Crystal record: LiNaNb2Se6 (Pmm2)

This crystal was modelled from KNaNb2O6 (Pm) by replacing K by Li, then replacing O by Se.

How was it computed?
Structure relaxed by PBEsol in the program VASP. Relaxed separately: r2SCAN (our DFT code) and vdW-DF3-opt2 (Quantum ESPRESSO).

Computing times, on virtual CPUs of a shared AMD EPYC server
Method | k-points | One run
PBEsol (VASP) | 6×6×3 | not given
vdW-DF3-opt2 (Quantum ESPRESSO) | 6×6×3 | not given
r2SCAN (our DFT code) | 6×6×3 | 56 s on 1 CPU
HSE06 (our DFT code) | 4×4×2 | 94 s on 2 CPUs
HISS (our DFT code) | 4×4×2 | 95 s on 2 CPUs
PBEsol+DMFT (w2dynamics) | 8×6×4 | not given
One run is the wall time to compute the 10-atom cell from scratch, at fixed geometry with those k-points, plus any analysis of its bands, orbitals and charges, which differs between methods. DMFT's k-points and times are for primitive cells, which can have fewer atoms, and one run covers its bands and all the iterations of its loop.

An atom moved by 1.5 Å as the cell relaxed, so its bonds may not be those that it was built with. A machine-learned potential finds that this structure, once disturbed, distorts and gains at least 52 meV per atom. vdW-DF3-opt2 is a nonlocal van der Waals functional of the third generation, whose exchange and kernel were fitted together to molecular dimers. The density of states is a broadened average over interpolated bands, and can be 20% or more from the value at the Fermi level itself.

Where are the atoms?
data_LiNaNb2Se6
_symmetry_space_group_name_H-M 'Pmm2'
_symmetry_Int_Tables_number 25
_cell_length_a 4.939
_cell_length_b 9.58
_cell_length_c 5.725
_cell_angle_alpha 90
_cell_angle_beta 90
_cell_angle_gamma 90
loop_
_atom_site_label
_atom_site_fract_x
_atom_site_fract_y
_atom_site_fract_z
Se1 0 0.2652 0.5845
Se2 0.5 0.5 0.6618
Se3 0.5 0 0.6298
Se4 0.5 0.2547 0.0863
Na1 0 0.5 0.0182
Li1 0 0 0.4735
Nb1 0.5 0.254 0.4878

What does the calculation predict?
Method | Formation energy (eV/atom) | Volume per atom (Å³) | Density of states at E_F (states/eV per atom) | Highest phonon at Γ (cm⁻¹)
PBEsol | −0.620 | 27.09 | 0.17 | n/a
r2SCAN | −0.809 | 29.70 | 0.13 | 364
vdW-DF3-opt2 | n/a | 27.96 | 0.17 | n/a

It has no band gap in PBEsol, and the states at the Fermi level are mainly Se p and Nb d. The machine-learned potential SevenNet-l3i5 has no result, as it relaxes the crystal to another structure. Dynamical mean-field theory (PBEsol+DMFT in w2dynamics; U = 3 eV and J = 0.48 eV on Nb d; a static U of 3 eV on Se p) describes the paramagnet at 600 K. Such results depend on U and J, and some true Mott insulators stay metals. The paramagnet is a Fermi liquid. It has a mass enhancement of 1.0 and no large unscreened d moment.

What is known of its stability?
At 0 K, PBEsol in our DFT code finds it unstable, with imaginary vibration at the zone centre (down to 64i cm⁻¹).